Relaxed structures: Al3NPAs

Biaxial strain was applied to Al3NPAs in the (001) plane. Positive strain is tensile. Indices refer to the conventional cell of the ordered crystal (Imm2). On the tetragonal axes of the simpler crystal in which P and As aren't told apart, (001) is of the type {001}. The atoms and the rest of the lattice relaxed, so that the only stress is the imposed one.

Al3NPAs (Imm2), relaxed in vdW-DF3-opt2 (Quantum ESPRESSO):
{"group": "Imm2", "cell": {"a": 3.696, "b": 3.7, "c": 15.186}, "sites": [["Al", "2a", 0, 0, 0.3085], ["Al", "2a", 0, 0, 0.696], ["Al", "2a", 0, 0, 0.9955], ["As", "2b", 0, 0.5, 0.0954], ["N", "2b", 0, 0.5, 0.7526], ["P", "2b", 0, 0.5, 0.402]]}

Al3NPAs (Imm2), relaxed in revTPSS (VASP):
{"group": "Imm2", "cell": {"a": 3.701, "b": 3.705, "c": 14.977}, "sites": [["Al", "2a", 0, 0, 0.3066], ["Al", "2a", 0, 0, 0.6978], ["Al", "2a", 0, 0, 0.9956], ["As", "2b", 0, 0.5, 0.0963], ["N", "2b", 0, 0.5, 0.7526], ["P", "2b", 0, 0.5, 0.4011]]}

Al3NPAs (Imm2), -1% biaxial strain in the (001) plane, relaxed in r2SCAN (VASP):
{"group": "Imm2", "cell": {"a": 3.64, "b": 3.644, "c": 15.314}, "sites": [["Al", "2b", 0, 0.5, 0.3091], ["Al", "2b", 0, 0.5, 0.695], ["Al", "2b", 0, 0.5, 0.9959], ["As", "2a", 0, 0, 0.0951], ["N", "2a", 0, 0, 0.7523], ["P", "2a", 0, 0, 0.4026]]}

Al3NPAs (Imm2), -1% biaxial strain in the (001) plane, relaxed in PBEsol (Quantum ESPRESSO):
{"group": "Imm2", "cell": {"a": 3.65, "b": 3.656, "c": 15.194}, "sites": [["Al", "2a", 0, 0, 0.3078], ["Al", "2a", 0, 0, 0.6965], ["Al", "2a", 0, 0, 0.9958], ["As", "2b", 0, 0.5, 0.0956], ["N", "2b", 0, 0.5, 0.7524], ["P", "2b", 0, 0.5, 0.4019]]}

Al3NPAs (Imm2), -1% biaxial strain in the (001) plane, relaxed in vdW-DF3-opt2 (Quantum ESPRESSO):
{"group": "Imm2", "cell": {"a": 3.659, "b": 3.663, "c": 15.37}, "sites": [["Al", "2a", 0, 0, 0.3092], ["Al", "2a", 0, 0, 0.6952], ["Al", "2a", 0, 0, 0.9956], ["As", "2b", 0, 0.5, 0.095], ["N", "2b", 0, 0.5, 0.7525], ["P", "2b", 0, 0.5, 0.4025]]}

Al3NPAs (Imm2), -1% biaxial strain in the (001) plane, relaxed in revTPSS (VASP):
{"group": "Imm2", "cell": {"a": 3.664, "b": 3.668, "c": 15.178}, "sites": [["Al", "2a", 0, 0, 0.3075], ["Al", "2a", 0, 0, 0.6967], ["Al", "2a", 0, 0, 0.9957], ["As", "2b", 0, 0.5, 0.0958], ["N", "2b", 0, 0.5, 0.7525], ["P", "2b", 0, 0.5, 0.4017]]}

Al3NPAs (Imm2), -2% biaxial strain in the (001) plane, relaxed in r2SCAN (VASP):
{"group": "Imm2", "cell": {"a": 3.604, "b": 3.607, "c": 15.489}, "sites": [["Al", "2a", 0, 0, 0.3098], ["Al", "2a", 0, 0, 0.6943], ["Al", "2a", 0, 0, 0.996], ["As", "2b", 0, 0.5, 0.0948], ["N", "2b", 0, 0.5, 0.7522], ["P", "2b", 0, 0.5, 0.403]]}

Al3NPAs (Imm2), -2% biaxial strain in the (001) plane, relaxed in PBEsol (Quantum ESPRESSO):
{"group": "Imm2", "cell": {"a": 3.614, "b": 3.619, "c": 15.393}, "sites": [["Al", "2a", 0, 0, 0.3086], ["Al", "2a", 0, 0, 0.6956], ["Al", "2a", 0, 0, 0.9959], ["As", "2b", 0, 0.5, 0.0952], ["N", "2b", 0, 0.5, 0.7523], ["P", "2b", 0, 0.5, 0.4024]]}

Al3NPAs (Imm2), -2% biaxial strain in the (001) plane, relaxed in vdW-DF3-opt2 (Quantum ESPRESSO):
{"group": "Imm2", "cell": {"a": 3.622, "b": 3.626, "c": 15.551}, "sites": [["Al", "2a", 0, 0, 0.3098], ["Al", "2a", 0, 0, 0.6945], ["Al", "2a", 0, 0, 0.9957], ["As", "2b", 0, 0.5, 0.0947], ["N", "2b", 0, 0.5, 0.7524], ["P", "2b", 0, 0.5, 0.4029]]}

Al3NPAs (Imm2), -2% biaxial strain in the (001) plane, relaxed in revTPSS (VASP):
{"group": "Imm2", "cell": {"a": 3.627, "b": 3.631, "c": 15.375}, "sites": [["Al", "2a", 0, 0, 0.3084], ["Al", "2a", 0, 0, 0.6958], ["Al", "2a", 0, 0, 0.9958], ["As", "2b", 0, 0.5, 0.0954], ["N", "2b", 0, 0.5, 0.7524], ["P", "2b", 0, 0.5, 0.4022]]}

Al3NPAs (Imm2), -3% biaxial strain in the (001) plane, relaxed in r2SCAN (VASP):
{"group": "Imm2", "cell": {"a": 3.567, "b": 3.57, "c": 15.66}, "sites": [["Al", "2b", 0, 0.5, 0.3103], ["Al", "2b", 0, 0.5, 0.6936], ["Al", "2b", 0, 0.5, 0.9961], ["As", "2a", 0, 0, 0.0945], ["N", "2a", 0, 0, 0.7522], ["P", "2a", 0, 0, 0.4033]]}

Al3NPAs (Imm2), -3% biaxial strain in the (001) plane, relaxed in PBEsol (Quantum ESPRESSO):
{"group": "Imm2", "cell": {"a": 3.577, "b": 3.582, "c": 15.592}, "sites": [["Al", "2b", 0, 0.5, 0.3094], ["Al", "2b", 0, 0.5, 0.6949], ["Al", "2b", 0, 0.5, 0.9959], ["As", "2a", 0, 0, 0.0948], ["N", "2a", 0, 0, 0.7522], ["P", "2a", 0, 0, 0.4028]]}

Al3NPAs (Imm2), -3% biaxial strain in the (001) plane, relaxed in vdW-DF3-opt2 (Quantum ESPRESSO):
{"group": "Imm2", "cell": {"a": 3.585, "b": 3.589, "c": 15.741}, "sites": [["Al", "2b", 0, 0.5, 0.3104], ["Al", "2b", 0, 0.5, 0.694], ["Al", "2b", 0, 0.5, 0.9957], ["As", "2a", 0, 0, 0.0943], ["N", "2a", 0, 0, 0.7523], ["P", "2a", 0, 0, 0.4032]]}

Al3NPAs (Imm2), -3% biaxial strain in the (001) plane, relaxed in revTPSS (VASP):
{"group": "Imm2", "cell": {"a": 3.59, "b": 3.594, "c": 15.583}, "sites": [["Al", "2b", 0, 0.5, 0.3092], ["Al", "2b", 0, 0.5, 0.6951], ["Al", "2b", 0, 0.5, 0.9958], ["As", "2a", 0, 0, 0.0949], ["N", "2a", 0, 0, 0.7523], ["P", "2a", 0, 0, 0.4027]]}

Al3NPAs (Imm2), -3% biaxial strain in the (001) plane, other dimensions held, relaxed in r2SCAN (VASP):
{"group": "Imm2", "cell": {"a": 3.567, "b": 3.57, "c": 15.135}, "sites": [["Al", "2a", 0, 0, 0.3085], ["Al", "2a", 0, 0, 0.6956], ["Al", "2a", 0, 0, 0.9959], ["As", "2b", 0, 0.5, 0.0953], ["N", "2b", 0, 0.5, 0.7523], ["P", "2b", 0, 0.5, 0.4024]]}

Al3NPAs (Imm2), -3% biaxial strain in the (001) plane, other dimensions held, relaxed in PBEsol (Quantum ESPRESSO):
{"group": "Imm2", "cell": {"a": 3.577, "b": 3.582, "c": 14.995}, "sites": [["Al", "2b", 0, 0.5, 0.3071], ["Al", "2b", 0, 0.5, 0.6972], ["Al", "2b", 0, 0.5, 0.9958], ["As", "2a", 0, 0, 0.0959], ["N", "2a", 0, 0, 0.7523], ["P", "2a", 0, 0, 0.4017]]}

Al3NPAs (Imm2), -3% biaxial strain in the (001) plane, other dimensions held, relaxed in vdW-DF3-opt2 (Quantum ESPRESSO):
{"group": "Imm2", "cell": {"a": 3.585, "b": 3.589, "c": 15.187}, "sites": [["Al", "2a", 0, 0, 0.3085], ["Al", "2a", 0, 0, 0.6958], ["Al", "2a", 0, 0, 0.9957], ["As", "2b", 0, 0.5, 0.0952], ["N", "2b", 0, 0.5, 0.7524], ["P", "2b", 0, 0.5, 0.4023]]}

Al3NPAs (Imm2), -3% biaxial strain in the (001) plane, other dimensions held, relaxed in revTPSS (VASP):
{"group": "Imm2", "cell": {"a": 3.59, "b": 3.594, "c": 14.975}, "sites": [["Al", "2b", 0, 0.5, 0.3068], ["Al", "2b", 0, 0.5, 0.6975], ["Al", "2b", 0, 0.5, 0.9957], ["As", "2a", 0, 0, 0.0961], ["N", "2a", 0, 0, 0.7524], ["P", "2a", 0, 0, 0.4015]]}
